Relaxed structures: TaNb2Mo5

Films of TaNb2Mo5 with (100) faces were cut to different thicknesses. Each has the bulk's composition, and bare surfaces. Indices refer to the conventional cell of the ordered crystal (I4/mmm). On the tetragonal axes of the simpler crystal in which Mo and Ta aren't told apart, (100) is of the type {110}. The in-plane lattice was held at the bulk's, and all atoms relaxed.

TaNb2Mo5 (I4/mmm), relaxed in r2SCAN+SOC:
{"group": "I4/mmm", "cell": {"a": 4.527, "c": 12.809}, "sites": [["Mo", "2b", 0, 0, 0.5], ["Mo", "8g", 0, 0.5, 0.1237], ["Nb", "4e", 0, 0, 0.2491], ["Ta", "2a", 0, 0, 0]]}

The (100) surface of TaNb2Mo5 (I4/mmm), 4.5 Å film, relaxed in r2SCAN:
16
Lattice="12.8093 0 0 0 4.527 0 0 0 15.2472" pbc="T T F"
Mo 4.789 0 6.531
Mo 8.021 0 6.531
Nb 3.189 2.263 6.543
Ta 6.405 2.263 6.45
Nb 9.62 2.263 6.543
Mo 1.553 0 6.658
Mo 11.257 0 6.658
Mo 0 2.263 6.784
Mo 6.405 0 8.463
Mo 4.852 2.263 8.589
Mo 7.957 2.263 8.589
Nb 3.215 0 8.704
Nb 9.594 0 8.704
Mo 1.616 2.263 8.716
Mo 11.193 2.263 8.716
Ta 0 0 8.797

The (100) surface of TaNb2Mo5 (I4/mmm), 4.5 Å film, relaxed in PBEsol:
16
Lattice="12.7184 0 0 0 4.4945 0 0 0 15.2472" pbc="T T F"
Mo 4.748 0 6.546
Mo 7.97 0 6.546
Nb 3.159 2.247 6.549
Ta 6.359 2.247 6.458
Nb 9.559 2.247 6.549
Mo 1.542 0 6.663
Mo 11.177 0 6.663
Mo 0 2.247 6.774
Mo 6.359 0 8.473
Mo 4.817 2.247 8.584
Mo 7.901 2.247 8.584
Nb 3.2 0 8.698
Nb 9.518 0 8.698
Mo 1.611 2.247 8.702
Mo 11.107 2.247 8.702
Ta 0 0 8.789

The (100) surface of TaNb2Mo5 (I4/mmm), 4.5 Å film, relaxed in r2SCAN+SOC:
16
Lattice="12.8089 0 0 0 4.5274 0 0 0 15.2472" pbc="T T F"
Mo 4.79 0 6.532
Mo 8.019 0 6.532
Nb 3.191 2.264 6.543
Ta 6.404 2.264 6.454
Nb 9.618 2.264 6.543
Mo 1.554 0 6.655
Mo 11.254 0 6.655
Mo 0 2.264 6.781
Mo 6.404 0 8.466
Mo 4.85 2.264 8.592
Mo 7.959 2.264 8.592
Nb 3.214 0 8.704
Nb 9.595 0 8.704
Mo 1.614 2.264 8.715
Mo 11.194 2.264 8.715
Ta 0 0 8.794

The (100) surface of TaNb2Mo5 (I4/mmm), 6.7 Å film, relaxed in r2SCAN:
24
Lattice="12.8093 0 0 0 4.527 0 0 0 17.4945" pbc="T T F"
Mo 1.564 0 6.541
Mo 11.245 0 6.541
Nb 3.218 2.263 6.494
Ta 6.405 2.263 6.537
Nb 9.591 2.263 6.494
Mo 4.827 0 6.551
Mo 7.982 0 6.551
Mo 0 2.263 6.632
Ta 0 0 8.747
Nb 3.192 0 8.747
Mo 6.405 0 8.747
Nb 9.617 0 8.747
Mo 1.595 2.263 8.747
Mo 4.811 2.263 8.747
Mo 7.998 2.263 8.747
Mo 11.214 2.263 8.747
Mo 4.827 0 10.943
Mo 7.982 0 10.943
Mo 0 2.263 10.863
Mo 1.564 0 10.954
Mo 11.245 0 10.954
Nb 3.218 2.263 11.001
Ta 6.405 2.263 10.958
Nb 9.591 2.263 11.001

The (100) surface of TaNb2Mo5 (I4/mmm), 6.7 Å film, relaxed in PBEsol:
24
Lattice="12.7184 0 0 0 4.4945 0 0 0 17.4945" pbc="T T F"
Nb 3.189 2.247 6.511
Nb 9.53 2.247 6.511
Mo 1.554 0 6.56
Mo 4.786 0 6.574
Mo 7.932 0 6.574
Mo 11.165 0 6.56
Mo 0 2.247 6.643
Ta 6.359 2.247 6.552
Ta 0 0 8.747
Nb 3.172 0 8.747
Mo 6.359 0 8.747
Nb 9.546 0 8.747
Mo 1.589 2.247 8.747
Mo 4.774 2.247 8.747
Mo 7.944 2.247 8.747
Mo 11.13 2.247 8.747
Mo 1.554 0 10.935
Mo 4.786 0 10.92
Mo 7.932 0 10.92
Mo 11.165 0 10.935
Mo 0 2.247 10.852
Ta 6.359 2.247 10.942
Nb 3.189 2.247 10.984
Nb 9.53 2.247 10.984

The (100) surface of TaNb2Mo5 (I4/mmm), 6.7 Å film, relaxed in r2SCAN+SOC:
24
Lattice="12.8089 0 0 0 4.5274 0 0 0 17.4945" pbc="T T F"
Mo 1.564 0 6.541
Mo 11.245 0 6.541
Nb 3.22 2.264 6.493
Ta 6.404 2.264 6.537
Nb 9.589 2.264 6.493
Mo 4.827 0 6.55
Mo 7.982 0 6.55
Mo 0 2.264 6.632
Ta 0 0 8.747
Nb 3.192 0 8.747
Mo 6.404 0 8.747
Nb 9.617 0 8.747
Mo 1.595 2.264 8.747
Mo 4.811 2.264 8.747
Mo 7.998 2.264 8.747
Mo 11.214 2.264 8.747
Mo 4.827 0 10.944
Mo 7.982 0 10.944
Mo 0 2.264 10.863
Mo 1.564 0 10.953
Mo 11.245 0 10.953
Nb 3.22 2.264 11.001
Ta 6.404 2.264 10.957
Nb 9.589 2.264 11.001

The (100) surface of TaNb2Mo5 (I4/mmm), 9.0 Å film, relaxed in r2SCAN:
32
Lattice="12.8093 0 0 0 4.527 0 0 0 19.7417" pbc="T T F"
Mo 4.813 0 6.541
Mo 7.997 0 6.541
Nb 3.199 2.263 6.514
Ta 6.405 2.263 6.517
Nb 9.611 2.263 6.514
Mo 1.562 0 6.557
Mo 11.247 0 6.557
Mo 0 2.263 6.678
Nb 3.191 0 8.725
Mo 6.405 0 8.687
Nb 9.618 0 8.725
Mo 4.815 2.263 8.712
Mo 7.994 2.263 8.712
Ta 0 0 8.783
Mo 1.589 2.263 8.751
Mo 11.22 2.263 8.751
Mo 1.589 0 11.029
Mo 4.816 0 10.99
Mo 7.994 0 10.99
Mo 11.22 0 11.029
Nb 3.213 2.263 11.017
Ta 6.405 2.263 10.959
Nb 9.596 2.263 11.017
Mo 0 2.263 11.055
Mo 6.405 0 13.064
Ta 0 0 13.225
Nb 3.206 0 13.228
Nb 9.603 0 13.228
Mo 1.592 2.263 13.201
Mo 4.843 2.263 13.184
Mo 7.967 2.263 13.184
Mo 11.217 2.263 13.201

The (100) surface of TaNb2Mo5 (I4/mmm), 9.0 Å film, relaxed in PBEsol:
32
Lattice="12.7184 0 0 0 4.4945 0 0 0 19.7417" pbc="T T F"
Nb 3.172 2.247 6.538
Ta 6.359 2.247 6.543
Nb 9.547 2.247 6.538
Mo 1.552 0 6.583
Mo 4.775 0 6.573
Mo 7.943 0 6.573
Mo 11.166 0 6.583
Mo 0 2.247 6.694
Nb 3.172 0 8.735
Mo 6.359 0 8.7
Nb 9.547 0 8.735
Mo 4.778 2.247 8.725
Mo 7.94 2.247 8.725
Ta 0 0 8.79
Mo 1.581 2.247 8.76
Mo 11.137 2.247 8.76
Mo 1.581 0 11.017
Mo 4.778 0 10.982
Mo 7.94 0 10.982
Mo 11.138 0 11.017
Mo 0 2.247 11.042
Nb 3.188 2.247 11.007
Ta 6.359 2.247 10.952
Nb 9.531 2.247 11.007
Mo 6.359 0 13.048
Ta 0 0 13.199
Nb 3.187 0 13.204
Nb 9.531 0 13.204
Mo 1.584 2.247 13.169
Mo 4.807 2.247 13.158
Mo 7.911 2.247 13.158
Mo 11.135 2.247 13.169

The (100) surface of TaNb2Mo5 (I4/mmm), 9.0 Å film, relaxed in r2SCAN+SOC:
32
Lattice="12.8089 0 0 0 4.5274 0 0 0 19.7417" pbc="T T F"
Mo 4.813 0 6.541
Mo 7.996 0 6.541
Nb 3.201 2.264 6.513
Ta 6.404 2.264 6.52
Nb 9.608 2.264 6.513
Mo 1.562 0 6.557
Mo 11.247 0 6.557
Mo 0 2.264 6.676
Nb 3.191 0 8.725
Mo 6.404 0 8.689
Nb 9.618 0 8.725
Mo 4.815 2.264 8.715
Mo 7.994 2.264 8.715
Ta 0 0 8.782
Mo 1.589 2.264 8.75
Mo 11.22 2.264 8.75
Mo 1.589 0 11.027
Mo 4.816 0 10.991
Mo 7.993 0 10.991
Mo 11.22 0 11.027
Nb 3.213 2.264 11.017
Ta 6.404 2.264 10.96
Nb 9.596 2.264 11.017
Mo 0 2.264 11.053
Mo 6.404 0 13.066
Ta 0 0 13.221
Nb 3.203 0 13.229
Nb 9.606 0 13.229
Mo 1.592 2.264 13.201
Mo 4.843 2.264 13.185
Mo 7.966 2.264 13.185
Mo 11.217 2.264 13.201

The (100) surface of TaNb2Mo5 (I4/mmm), 11.2 Å film, relaxed in r2SCAN:
40
Lattice="12.8093 0 0 0 4.527 0 0 0 21.989" pbc="T T F"
Mo 1.564 0 6.536
Mo 4.822 0 6.532
Mo 7.987 0 6.532
Mo 11.246 0 6.536
Nb 3.21 2.263 6.497
Ta 6.405 2.263 6.519
Nb 9.6 2.263 6.497
Mo 0 2.263 6.639
Nb 3.193 0 8.722
Mo 6.405 0 8.722
Nb 9.616 0 8.722
Mo 1.592 2.263 8.727
Mo 4.819 2.263 8.716
Mo 7.99 2.263 8.716
Mo 11.217 2.263 8.727
Ta 0 0 8.755
Mo 1.591 0 10.994
Mo 4.823 0 10.994
Mo 7.986 0 10.994
Mo 11.219 0 10.994
Mo 0 2.263 10.994
Nb 3.222 2.263 10.994
Ta 6.405 2.263 10.994
Nb 9.588 2.263 10.994
Ta 0 0 13.234
Nb 3.193 0 13.267
Mo 6.405 0 13.267
Nb 9.616 0 13.267
Mo 1.592 2.263 13.262
Mo 4.819 2.263 13.273
Mo 7.99 2.263 13.273
Mo 11.217 2.263 13.262
Mo 0 2.263 15.35
Mo 1.564 0 15.453
Mo 4.822 0 15.457
Mo 7.987 0 15.457
Mo 11.246 0 15.453
Nb 3.21 2.263 15.492
Ta 6.405 2.263 15.47
Nb 9.6 2.263 15.492

The (100) surface of TaNb2Mo5 (I4/mmm), 11.2 Å film, relaxed in PBEsol:
40
Lattice="12.7184 0 0 0 4.4945 0 0 0 21.989" pbc="T T F"
Nb 3.183 2.247 6.528
Ta 6.359 2.247 6.549
Nb 9.536 2.247 6.528
Mo 1.553 0 6.571
Mo 4.783 0 6.572
Mo 7.936 0 6.572
Mo 11.165 0 6.571
Mo 0 2.247 6.666
Nb 3.174 0 8.737
Mo 6.359 0 8.736
Nb 9.544 0 8.737
Mo 1.584 2.247 8.743
Mo 4.783 2.247 8.733
Mo 7.936 2.247 8.733
Mo 11.135 2.247 8.743
Ta 0 0 8.77
Mo 1.581 0 10.994
Mo 4.786 0 10.994
Mo 7.932 0 10.994
Mo 11.137 0 10.994
Mo 0 2.247 10.994
Nb 3.194 2.247 10.994
Ta 6.359 2.247 10.994
Nb 9.524 2.247 10.994
Ta 0 0 13.219
Mo 1.584 2.247 13.246
Mo 11.135 2.247 13.246
Nb 3.174 0 13.252
Mo 6.359 0 13.253
Nb 9.544 0 13.252
Mo 4.783 2.247 13.256
Mo 7.936 2.247 13.256
Mo 0 2.247 15.323
Mo 1.553 0 15.418
Mo 4.783 0 15.417
Mo 7.936 0 15.417
Mo 11.165 0 15.418
Ta 6.359 2.247 15.44
Nb 3.183 2.247 15.461
Nb 9.536 2.247 15.461

The (100) surface of TaNb2Mo5 (I4/mmm), 11.2 Å film, relaxed in r2SCAN+SOC:
40
Lattice="12.8089 0 0 0 4.5274 0 0 0 21.989" pbc="T T F"
Mo 1.563 0 6.537
Mo 4.821 0 6.532
Mo 7.988 0 6.532
Mo 11.246 0 6.537
Nb 3.212 2.264 6.496
Ta 6.404 2.264 6.523
Nb 9.597 2.264 6.496
Mo 0 2.264 6.64
Nb 3.193 0 8.722
Mo 6.404 0 8.722
Nb 9.616 0 8.722
Mo 1.592 2.264 8.727
Mo 4.819 2.264 8.717
Mo 7.99 2.264 8.717
Mo 11.217 2.264 8.727
Ta 0 0 8.756
Mo 1.591 0 10.994
Mo 4.823 0 10.994
Mo 7.986 0 10.994
Mo 11.218 0 10.994
Mo 0 2.264 10.994
Nb 3.221 2.264 10.994
Ta 6.404 2.264 10.994
Nb 9.588 2.264 10.994
Ta 0 0 13.233
Nb 3.193 0 13.267
Mo 6.404 0 13.267
Nb 9.616 0 13.267
Mo 1.592 2.264 13.262
Mo 4.819 2.264 13.272
Mo 7.99 2.264 13.272
Mo 11.217 2.264 13.262
Mo 0 2.264 15.349
Mo 1.563 0 15.452
Mo 4.821 0 15.457
Mo 7.988 0 15.457
Mo 11.246 0 15.452
Nb 3.212 2.264 15.493
Ta 6.404 2.264 15.466
Nb 9.597 2.264 15.493
